Relaxed structures: Bi3SbSeTe5

In Bi3SbSeTe5, every Bi atom was replaced by Sc, As or In. Each began in the structure of Bi3SbSeTe5, and the atoms and the lattice relaxed within its symmetry.

In3SbSeTe5 (Cm), held on the lattice of Bi3SbSeTe5, relaxed in PBEsol (VASP):
{"group": "Cm", "cell": {"a": 20.187, "b": 4.306, "c": 7.471, "beta": 96.79}, "sites": [["In", "2a", 0.0948, 0.5, 0.1979], ["In", "2a", 0.1041, 0, 0.7209], ["In", "2a", 0.3982, 0.5, 0.3296], ["Sb", "2a", 0.4029, 0, 0.7892], ["Se", "2a", 0.3286, 0.5, 0.6173], ["Te", "2a", 0.0026, 0, 0.9684], ["Te", "2a", 0.1663, 0, 0.3963], ["Te", "2a", 0.1774, 0.5, 0.9053], ["Te", "2a", 0.329, 0, 0.1078], ["Te", "2a", 0.4961, 0, 0.4673]]}
